Relaxed structures from a DFT study of Ta on Sn's site in SnO (P4/nmm)

They can include metastable forms and reference structures, such as a clean host or a free molecule. Learned potentials proposed many of the starting structures, and made any amorphous part.

A periodic cell (O24Sn23Ta, charge +3), relaxed in r2SCAN+rVV10:
48
Lattice="7.5891 -3.7946 4.7668 3.7946 7.5891 -4.7668 -3.7946 7.5891 4.7668" pbc="T T T"
Sn 2.882 2.879 -1.153
Sn 2.913 6.747 -1.158
Sn 6.533 6.694 -1.132
Sn 2.908 10.345 -1.144
O 2.836 4.785 -0.093
O 0.994 6.707 -0.093
O 0.965 10.375 -0.071
O 4.707 2.799 -0.008
O 8.56 2.923 0.004
O 6.573 4.773 -0.031
O 4.706 6.653 0.078
O 2.867 8.55 0.076
O 6.614 8.509 0.074
O 4.736 10.429 0.067
O 2.739 0.925 0.165
O 0.983 2.768 0.184
O 0.931 14.318 0.182
Ta 0.944 0.952 0.937
Sn 4.702 4.736 1.145
Sn 0.989 4.876 1.12
Sn 0.918 8.529 1.13
Sn 0.977 12.209 1.145
Sn 4.842 0.956 1.178
Sn 8.424 4.786 1.162
Sn 4.731 8.535 1.245
Sn 6.62 -0.889 3.606
Sn 2.763 2.754 3.625
Sn 6.625 2.861 3.553
Sn -0.89 6.605 3.614
Sn 6.602 6.61 3.6
Sn 2.891 6.668 3.605
Sn 2.851 10.429 3.609
Sn 6.601 10.383 3.629
O 4.716 -0.955 4.669
O 6.719 0.965 4.737
O 4.692 2.776 4.676
O -0.958 4.71 4.71
O 2.823 4.705 4.661
O 6.596 4.709 4.736
O 0.961 6.688 4.735
O 4.744 6.652 4.808
O 6.693 8.524 4.752
O 2.915 8.573 4.804
O 6.754 -2.807 4.913
Sn 4.761 0.941 5.885
Sn 4.708 4.702 5.874
Sn 0.976 4.757 5.88
Sn 4.789 8.561 5.928

A periodic cell (O24Sn23Ta, charge +1), relaxed in r2SCAN+rVV10:
48
Lattice="7.5891 -3.7946 4.7668 3.7946 7.5891 -4.7668 -3.7946 7.5891 4.7668" pbc="T T T"
Sn 2.901 2.9 -1.152
Sn 2.893 6.711 -1.195
Sn 6.566 6.651 -1.202
Sn 2.897 10.385 -1.203
O 4.727 2.813 0.028
O 8.57 2.881 -0.002
O 6.606 4.733 0.028
O 2.841 4.754 -0.024
O 4.73 6.649 0.023
O 0.964 6.681 -0.021
O 2.873 8.557 0.02
O 0.95 10.407 -0.021
O 2.809 0.929 0.088
O 0.982 2.803 0.115
O 0.958 14.276 0.094
Ta 0.964 0.945 0.75
Sn 0.955 8.543 1.145
Sn 4.772 8.551 1.149
Sn 4.813 0.949 1.193
Sn 0.982 4.832 1.153
Sn 4.731 4.754 1.181
Sn 8.477 4.766 1.174
Sn 0.979 12.257 1.152
Sn 2.82 2.799 3.537
Sn 6.602 -0.9 3.597
Sn 6.639 2.865 3.603
Sn -0.879 6.584 3.602
Sn 6.635 6.614 3.614
Sn 2.901 6.659 3.618
Sn 2.848 10.44 3.635
Sn 6.598 10.377 3.585
O 4.748 -0.963 4.717
O 2.85 0.926 4.729
O 4.745 2.818 4.739
O 0.97 2.857 4.746
O 2.867 4.746 4.712
O 6.675 8.539 4.747
O 6.723 -2.829 4.845
O 6.691 0.947 4.759
O -0.941 4.74 4.764
O 6.626 4.73 4.774
O 0.975 6.665 4.752
O 4.77 6.657 4.806
O 2.895 8.561 4.811
Sn 4.735 0.937 5.884
Sn 0.991 4.738 5.892
Sn 4.722 4.711 5.912
Sn 4.79 8.558 5.935

A periodic cell (O24Sn23Ta, charge +2, atomic moments summing to 0.6 μB), relaxed in r2SCAN+rVV10:
48
Lattice="7.5891 -3.7946 4.7668 3.7946 7.5891 -4.7668 -3.7946 7.5891 4.7668" pbc="T T T"
Sn 2.892 2.881 -1.159
Sn 2.906 6.735 -1.167
Sn 2.895 10.377 -1.159
Sn 6.551 6.679 -1.147
O 2.839 4.77 -0.08
O 0.987 6.691 -0.066
O 0.95 10.39 -0.05
O 4.716 2.796 0.002
O 8.56 2.904 0.001
O 6.578 4.755 -0.012
O 6.623 8.52 0.037
O 4.75 10.447 0.027
O 2.789 0.91 0.13
O 1.003 2.786 0.145
O 4.716 6.657 0.068
O 2.871 8.563 0.057
O 0.93 14.296 0.127
Ta 0.959 0.947 0.848
Sn 0.993 4.857 1.138
Sn 0.936 8.533 1.143
Sn 0.962 12.231 1.14
Sn 4.839 0.947 1.176
Sn 4.709 4.741 1.158
Sn 8.439 4.776 1.164
Sn 4.746 8.554 1.212
Sn 6.602 -0.892 3.605
Sn 2.804 2.788 3.599
Sn 6.638 2.86 3.571
Sn -0.882 6.597 3.606
Sn 6.618 6.604 3.597
Sn 2.904 6.659 3.602
Sn 2.847 10.432 3.612
Sn 6.58 10.378 3.601
O 4.725 -0.949 4.697
O 4.728 2.796 4.704
O -0.958 4.732 4.737
O 2.857 4.725 4.693
O 6.615 4.712 4.748
O 0.976 6.672 4.731
O 6.674 8.533 4.73
O 6.713 0.952 4.752
O 4.763 6.649 4.803
O 2.91 8.564 4.795
O 6.729 -2.799 4.895
Sn 4.749 0.95 5.889
Sn 4.731 4.708 5.894
Sn 0.987 4.751 5.881
Sn 4.787 8.551 5.927

A periodic cell (O50Sn49Ta, charge +1), relaxed in r2SCAN+rVV10:
100
Lattice="0 -11.3837 4.7668 -7.5891 3.7946 9.5336 -11.3837 3.7946 -4.7668" pbc="T T T"
Sn -12.333 -0.927 -1.155
Sn -8.543 -0.93 -1.151
Sn -12.298 2.889 -1.217
Sn -8.578 2.896 -1.218
O -12.318 -2.861 -0.014
O -8.559 -2.857 -0.003
O -4.742 -2.85 0.021
O -6.664 -0.961 0.01
O -10.441 -0.942 0.008
O -2.848 -0.94 -0.007
O -4.773 0.944 0.003
O -12.331 0.963 -0.03
O -8.553 0.961 -0.033
O -14.234 2.86 -0.032
O -10.436 2.856 -0.038
O -10.43 -4.798 0.063
Ta -10.433 -6.65 0.718
Sn -14.218 0.97 1.127
Sn -10.442 0.982 1.13
Sn -6.688 0.975 1.14
Sn -14.229 4.741 1.106
Sn -6.575 -6.647 1.177
Sn -2.843 -2.855 1.174
Sn -10.443 -2.794 1.176
Sn -6.645 -2.842 1.172
Sn -2.918 0.944 1.174
Sn -12.289 -4.791 3.541
Sn -8.577 -4.783 3.545
Sn -4.771 -8.545 3.609
Sn -1.019 -8.482 3.59
Sn -4.731 -4.748 3.602
Sn -12.331 -0.955 3.597
Sn -8.537 -0.958 3.596
Sn -4.743 -0.958 3.596
Sn -16.127 2.815 3.609
Sn -12.345 2.842 3.611
Sn -8.534 2.841 3.59
O -6.652 -8.523 4.741
O -12.336 -6.644 4.745
O -8.542 -6.633 4.739
O -14.221 -4.758 4.72
O -10.437 -4.75 4.735
O -6.633 -4.755 4.716
O -12.32 -2.857 4.725
O -8.547 -2.855 4.734
O -4.736 -2.854 4.74
O -14.22 -0.963 4.75
O -6.641 -0.958 4.747
O -8.534 0.944 4.746
O -4.754 0.945 4.737
O -10.44 2.836 4.744
O -6.634 2.842 4.74
O -0.903 -10.443 4.835
O -2.845 -8.566 4.758
O -4.724 -6.649 4.755
O -2.83 -4.749 4.762
O -10.435 -0.939 4.756
O -16.123 0.923 4.755
O -12.34 0.945 4.771
O -14.245 2.834 4.782
O -16.142 4.742 4.766
O -12.341 4.736 4.777
O -18.022 6.677 4.832
Sn -10.433 -6.64 5.893
Sn -6.647 -6.633 5.889
Sn -2.854 -6.634 5.925
Sn -14.2 -2.877 5.872
Sn -10.432 -2.86 5.887
Sn -6.654 -2.874 5.88
Sn -14.231 0.924 5.907
Sn -10.43 0.944 5.895
Sn -6.636 0.939 5.886
Sn -18.02 4.679 5.95
Sn -14.225 4.726 5.937
Sn -4.739 -8.54 8.353
Sn -16.051 -4.819 8.36
Sn -12.306 -4.755 8.381
Sn -8.536 -4.769 8.364
Sn -4.732 -4.763 8.352
Sn -8.529 -0.978 8.38
Sn -16.054 -0.886 8.361
Sn -12.3 -0.949 8.392
Sn -12.366 2.835 8.391
Sn -8.606 2.767 8.359
O -8.537 -6.655 9.526
O -4.729 -6.654 9.511
O -10.428 -4.764 9.538
O -6.632 -4.765 9.504
O -14.227 -4.734 9.534
O -8.531 -2.869 9.524
O -14.226 -0.971 9.532
O -8.516 0.948 9.534
O -16.166 -2.856 9.602
O -12.3 -2.85 9.551
O -10.412 -0.955 9.556
O -6.636 -0.978 9.552
Sn -10.43 -6.663 10.67
Sn -6.628 -6.657 10.665
Sn -10.408 -2.865 10.688
Sn -6.633 -2.888 10.669

A periodic cell (O50Sn49Ta, charge +2, atomic moments summing to 0.6 μB), relaxed in r2SCAN+rVV10:
100
Lattice="0 -11.3837 4.7668 -7.5891 3.7946 9.5336 -11.3837 3.7946 -4.7668" pbc="T T T"
Sn -12.324 -0.926 -1.16
Sn -8.545 -0.932 -1.159
Sn -12.292 2.91 -1.152
Sn -8.587 2.921 -1.157
O -8.559 0.993 -0.058
O -12.301 -2.867 -0.016
O -8.569 -2.861 -0.003
O -4.744 -2.842 0.041
O -6.681 -0.959 0.024
O -10.436 -0.931 0.008
O -2.849 -0.923 -0.006
O -12.318 0.995 -0.048
O -4.791 0.955 0.006
O -14.218 2.873 -0.041
O -10.435 2.88 0.027
O -10.42 -4.829 0.112
Ta -10.431 -6.647 0.833
Sn -14.209 0.974 1.13
Sn -10.438 0.981 1.142
Sn -6.697 0.985 1.135
Sn -14.249 4.746 1.13
Sn -6.548 -6.641 1.191
Sn -10.44 -2.772 1.183
Sn -6.65 -2.841 1.177
Sn -2.837 -2.847 1.176
Sn -2.944 0.947 1.184
Sn -4.762 -8.537 3.603
Sn -1.009 -8.497 3.61
Sn -12.278 -4.799 3.612
Sn -8.584 -4.788 3.614
Sn -4.715 -4.742 3.608
Sn -4.754 -0.956 3.607
Sn -12.327 -0.946 3.606
Sn -8.541 -0.949 3.603
Sn -16.12 2.811 3.62
Sn -12.346 2.85 3.631
Sn -8.538 2.854 3.612
O -6.668 -8.502 4.721
O -14.203 -4.768 4.709
O -6.643 -4.759 4.703
O -12.309 -2.88 4.718
O -8.556 -2.878 4.726
O -4.761 0.942 4.746
O -2.842 -8.576 4.759
O -12.331 -6.64 4.823
O -8.546 -6.625 4.814
O -4.707 -6.642 4.759
O -10.436 -4.761 4.807
O -2.808 -4.747 4.775
O -4.729 -2.853 4.757
O -14.203 -0.971 4.769
O -6.652 -0.963 4.761
O -10.435 -0.935 4.767
O -16.112 0.916 4.766
O -12.34 0.951 4.783
O -8.536 0.95 4.755
O -14.249 2.845 4.805
O -10.444 2.846 4.764
O -6.634 2.844 4.756
O -12.349 4.745 4.799
O -16.149 4.753 4.768
O -0.872 -10.432 4.894
O -18.027 6.712 4.887
Sn -6.626 -6.629 5.907
Sn -2.84 -6.636 5.926
Sn -14.197 -2.881 5.879
Sn -6.652 -2.873 5.886
Sn -10.432 -2.844 5.911
Sn -14.226 0.924 5.924
Sn -6.644 0.942 5.899
Sn -10.429 0.953 5.908
Sn -14.229 4.737 5.944
Sn -10.432 -6.634 5.987
Sn -18.014 4.659 5.96
Sn -4.749 -8.542 8.359
Sn -16.053 -4.802 8.382
Sn -12.297 -4.751 8.396
Sn -8.529 -4.776 8.387
Sn -4.721 -4.769 8.371
Sn -8.521 -0.978 8.388
Sn -16.059 -0.897 8.386
Sn -12.292 -0.945 8.406
Sn -12.373 2.838 8.398
Sn -8.597 2.781 8.385
O -4.72 -6.664 9.526
O -6.62 -4.771 9.518
O -14.225 -4.715 9.54
O -8.523 -2.872 9.533
O -14.226 -0.979 9.54
O -8.5 0.957 9.54
O -8.534 -6.654 9.56
O -10.423 -4.765 9.557
O -12.283 -2.844 9.563
O -6.628 -0.985 9.562
O -10.401 -0.942 9.572
O -16.194 -2.86 9.66
Sn -10.433 -6.656 10.695
Sn -6.622 -6.659 10.683
Sn -10.392 -2.864 10.698
Sn -6.624 -2.895 10.679

A periodic cell (O24Sn23Ta, charge +2, net moment 1 μB), relaxed in HSE06:
48
Lattice="7.5891 -3.7946 4.7668 3.7946 7.5891 -4.7668 -3.7946 7.5891 4.7668" pbc="T T T"
Sn 2.907 2.892 -1.153
Sn 2.902 6.725 -1.154
Sn 6.556 6.677 -1.136
Sn 2.892 10.384 -1.145
O 2.845 4.766 -0.075
O 0.989 6.686 -0.059
O 4.719 2.796 0.005
O 8.563 2.901 0
O 6.586 4.757 -0.006
O 6.62 8.523 0.027
O 2.876 8.562 0.049
O 0.952 10.397 -0.042
O 2.779 0.911 0.123
O 1.009 2.777 0.132
O 4.717 6.657 0.065
O 0.931 14.305 0.125
Ta 0.957 0.949 0.803
Sn 4.717 4.746 1.149
Sn 0.992 4.846 1.12
Sn 0.942 8.535 1.127
Sn 0.962 12.243 1.13
Sn 4.831 0.946 1.164
Sn 8.446 4.772 1.157
Sn 4.75 8.555 1.192
Sn 6.589 -0.887 3.62
Sn 2.806 2.797 3.607
Sn 6.636 2.859 3.589
Sn -0.872 6.589 3.619
Sn 6.62 6.603 3.613
Sn 2.902 6.652 3.616
Sn 2.848 10.435 3.629
Sn 6.582 10.374 3.616
O 4.722 -0.949 4.702
O 4.723 2.796 4.707
O -0.959 4.735 4.74
O 2.854 4.724 4.7
O 0.976 6.67 4.735
O 6.669 8.534 4.733
O 6.706 0.95 4.754
O 0.956 2.862 4.792
O 6.615 4.71 4.753
O 4.761 6.645 4.803
O 2.903 8.563 4.796
O 6.734 -2.796 4.889
Sn 4.737 0.953 5.877
Sn 0.987 4.748 5.876
Sn 4.728 4.708 5.886
Sn 4.779 8.545 5.916

A periodic cell (O24Sn23Ta, charge +1), relaxed in HSE06:
48
Lattice="7.5891 -3.7946 4.7668 3.7946 7.5891 -4.7668 -3.7946 7.5891 4.7668" pbc="T T T"
Sn 2.892 6.706 -1.182
Sn 6.574 6.658 -1.187
Sn 2.898 10.386 -1.19
Sn 2.913 2.91 -1.147
O 4.732 2.812 0.023
O 8.567 2.875 0.007
O 2.842 4.75 -0.017
O 6.612 4.73 0.025
O 4.735 6.648 0.015
O 0.965 6.678 -0.014
O 2.87 8.557 0.008
O 0.948 10.41 -0.017
O 2.821 0.932 0.084
O 0.988 2.811 0.102
O 0.953 14.265 0.088
Ta 0.967 0.948 0.686
Sn 0.979 4.83 1.141
Sn 0.958 8.544 1.13
Sn 4.762 8.549 1.128
Sn 0.976 12.253 1.146
Sn 4.817 0.952 1.177
Sn 4.737 4.759 1.164
Sn 8.472 4.763 1.169
Sn 6.59 -0.891 3.62
Sn 2.823 2.804 3.558
Sn 6.639 2.866 3.624
Sn -0.87 6.578 3.62
Sn 6.636 6.615 3.628
Sn 2.901 6.652 3.63
Sn 2.853 10.439 3.642
Sn 6.584 10.366 3.603
O 4.75 -0.96 4.737
O 2.848 0.93 4.734
O 4.747 2.819 4.743
O 0.971 2.858 4.744
O 2.869 4.75 4.722
O 6.71 -2.83 4.84
O 6.686 0.949 4.763
O -0.946 4.745 4.769
O 6.628 4.732 4.771
O 0.976 6.666 4.755
O 4.769 6.655 4.799
O 6.668 8.538 4.753
O 2.892 8.561 4.805
Sn 4.732 0.948 5.88
Sn 0.992 4.734 5.878
Sn 4.729 4.714 5.901
Sn 4.78 8.545 5.932

A periodic cell (O24Sn23Ta, charge +3), relaxed in HSE06:
48
Lattice="7.5891 -3.7946 4.7668 3.7946 7.5891 -4.7668 -3.7946 7.5891 4.7668" pbc="T T T"
Sn 2.891 2.88 -1.145
Sn 6.529 6.7 -1.118
Sn 2.918 6.753 -1.14
Sn 2.911 10.348 -1.126
O 2.837 4.787 -0.105
O 1.004 6.707 -0.098
O 0.971 10.376 -0.073
O 4.706 2.793 -0.008
O 8.564 2.922 0.003
O 6.571 4.78 -0.035
O 4.704 6.655 0.085
O 6.607 8.509 0.075
O 2.874 8.555 0.079
O 4.737 10.432 0.069
O 2.725 0.921 0.174
O 0.995 2.751 0.19
O 0.928 14.34 0.193
Ta 0.948 0.954 0.921
Sn 4.703 4.735 1.133
Sn 8.42 4.785 1.146
Sn 0.992 4.876 1.103
Sn 0.919 8.528 1.115
Sn 0.974 12.213 1.124
Sn 4.844 0.953 1.169
Sn 4.734 8.539 1.246
Sn 6.611 -0.885 3.623
Sn 2.761 2.755 3.638
Sn 6.623 2.862 3.561
Sn -0.885 6.603 3.629
Sn 6.602 6.602 3.609
Sn 2.894 6.663 3.612
Sn 2.852 10.428 3.619
Sn 6.599 10.384 3.647
O 4.71 -0.952 4.665
O 6.72 0.964 4.738
O 4.686 2.769 4.668
O -0.959 4.71 4.705
O 2.821 4.699 4.657
O 6.592 4.702 4.737
O 0.962 6.688 4.731
O 6.686 8.525 4.745
O 4.745 6.647 4.808
O 2.911 8.574 4.805
O 6.774 -2.796 4.925
Sn 4.75 0.945 5.871
Sn 4.705 4.697 5.863
Sn 0.979 4.756 5.869
Sn 4.781 8.551 5.919

A periodic cell (O24Sn23Ta, charge +2, net moment 1 μB), relaxed in DD-RSH-CAM:
48
Lattice="7.5891 -3.7946 4.7668 3.7946 7.5891 -4.7668 -3.7946 7.5891 4.7668" pbc="T T T"
Sn 2.913 2.9 -1.137
Sn 2.897 6.719 -1.135
Sn 6.563 6.676 -1.117
Sn 2.888 10.387 -1.127
O 2.847 4.768 -0.066
O 0.99 6.684 -0.053
O 4.722 2.801 0.007
O 8.562 2.897 0.003
O 6.59 4.759 -0.003
O 6.621 8.525 0.024
O 2.875 8.56 0.042
O 0.953 10.399 -0.035
O 2.78 0.912 0.113
O 1.01 2.778 0.122
O 4.719 6.658 0.057
O 0.931 14.305 0.12
Ta 0.958 0.95 0.775
Sn 4.827 0.948 1.148
Sn 0.989 4.841 1.105
Sn 4.723 4.752 1.134
Sn 8.451 4.769 1.143
Sn 0.944 8.534 1.111
Sn 0.962 12.248 1.117
Sn 4.749 8.555 1.169
Sn 6.581 -0.883 3.636
Sn 2.809 2.801 3.624
Sn 6.636 2.859 3.606
Sn -0.866 6.584 3.636
Sn 2.897 6.648 3.633
Sn 6.623 6.604 3.632
Sn 2.848 10.435 3.648
Sn 6.578 10.368 3.635
O 4.721 -0.946 4.71
O 4.723 2.798 4.707
O -0.958 4.733 4.743
O 2.853 4.722 4.704
O 0.976 6.666 4.74
O 6.667 8.532 4.739
O 6.704 0.952 4.754
O 0.955 2.861 4.787
O 6.617 4.711 4.752
O 4.76 6.643 4.796
O 2.898 8.561 4.795
O 6.734 -2.796 4.882
Sn 4.734 0.959 5.862
Sn 0.988 4.742 5.862
Sn 4.731 4.71 5.868
Sn 4.772 8.538 5.898

A periodic cell (O24Sn23Ta, charge +1), relaxed in DD-RSH-CAM:
48
Lattice="7.5891 -3.7946 4.7668 3.7946 7.5891 -4.7668 -3.7946 7.5891 4.7668" pbc="T T T"
Sn 2.887 6.699 -1.161
Sn 6.58 6.657 -1.165
Sn 2.893 10.389 -1.168
Sn 2.917 2.914 -1.132
O 4.734 2.814 0.024
O 8.565 2.871 0.009
O 2.842 4.748 -0.013
O 6.614 4.728 0.025
O 4.736 6.65 0.01
O 0.964 6.676 -0.01
O 2.87 8.555 0.003
O 0.946 10.412 -0.013
O 2.821 0.934 0.08
O 0.99 2.81 0.095
O 0.953 14.267 0.085
Ta 0.968 0.949 0.663
Sn 0.978 4.826 1.124
Sn 4.74 4.762 1.146
Sn 0.958 8.544 1.112
Sn 4.76 8.548 1.113
Sn 0.975 12.257 1.13
Sn 4.815 0.953 1.161
Sn 8.475 4.762 1.152
Sn 6.588 -0.888 3.636
Sn 2.826 2.808 3.579
Sn 6.64 2.866 3.639
Sn -0.867 6.578 3.636
Sn 6.637 6.615 3.645
Sn 2.898 6.65 3.645
Sn 6.581 10.362 3.623
Sn 2.853 10.437 3.658
O 4.753 -0.958 4.742
O 2.846 0.931 4.734
O 4.75 2.821 4.743
O 0.97 2.856 4.742
O 2.869 4.751 4.726
O 6.712 -2.83 4.836
O 6.685 0.95 4.763
O -0.946 4.747 4.77
O 6.629 4.732 4.768
O 0.977 6.665 4.758
O 4.768 6.653 4.793
O 6.666 8.536 4.756
O 2.889 8.559 4.804
Sn 4.731 0.953 5.862
Sn 0.992 4.731 5.86
Sn 4.731 4.715 5.883
Sn 4.776 8.54 5.914

A periodic cell (O24Sn23Ta, charge +3), relaxed in DD-RSH-CAM:
48
Lattice="7.5891 -3.7946 4.7668 3.7946 7.5891 -4.7668 -3.7946 7.5891 4.7668" pbc="T T T"
Sn 2.898 2.891 -1.128
Sn 2.908 6.742 -1.126
Sn 6.538 6.696 -1.105
Sn 2.904 10.354 -1.112
O 2.839 4.788 -0.089
O 1.002 6.703 -0.085
O 0.972 10.379 -0.062
O 2.837 12.297 -0.053
O 4.71 2.8 -0.003
O 8.561 2.919 0.008
O 6.576 4.781 -0.029
O 4.705 6.656 0.07
O 6.607 8.512 0.062
O 2.872 8.552 0.064
O 4.737 10.43 0.056
O 2.728 0.922 0.159
O 0.995 2.753 0.176
O 0.929 14.337 0.183
Ta 0.95 0.955 0.885
Sn 4.711 4.744 1.118
Sn 8.424 4.782 1.135
Sn 0.987 4.869 1.093
Sn 0.924 8.528 1.099
Sn 0.974 12.218 1.115
Sn 4.84 0.954 1.153
Sn 4.732 8.538 1.211
Sn 6.601 -0.881 3.641
Sn 6.623 2.861 3.583
Sn -0.877 6.595 3.645
Sn 6.607 6.605 3.63
Sn 2.89 6.658 3.63
Sn 2.851 10.429 3.639
Sn 2.769 2.764 3.651
Sn 6.594 10.378 3.666
O 4.708 -0.95 4.678
O 6.716 0.965 4.741
O 4.687 2.773 4.675
O 2.822 4.699 4.668
O 6.595 4.705 4.738
O 0.963 6.681 4.738
O 4.744 6.646 4.8
O 6.684 8.524 4.753
O 2.906 8.571 4.802
O 6.771 -2.797 4.917
Sn 4.71 4.702 5.849
Sn 4.743 0.951 5.857
Sn 0.981 4.747 5.855
Sn 4.773 8.545 5.902
